Relaxed structures: HfZrTi2W8

In HfZrTi2W8, every W atom was replaced by Cr, Mo or Re. Each began in the structure of HfZrTi2W8, and the atoms and the lattice relaxed within its symmetry.

HfZrTi2Cr8 (P3m1), held on the lattice of HfZrTi2W8, spin-polarized, relaxed in PBE (doubtful):
{"group": "P3m1", "cell": {"a": 5.383, "c": 8.613}, "sites": [["Cr", "1b", "1/3", "2/3", 0.0006], ["Cr", "1b", "1/3", "2/3", 0.5], ["Cr", "3d", 0.1653, 0.3307, 0.2602], ["Cr", "3d", 0.5017, 0.0034, 0.7393], ["Hf", "1c", "2/3", "1/3", 0.0674], ["Ti", "1a", 0, 0, 0.5531], ["Ti", "1c", "2/3", "1/3", 0.4458], ["Zr", "1a", 0, 0, 0.9345]]}
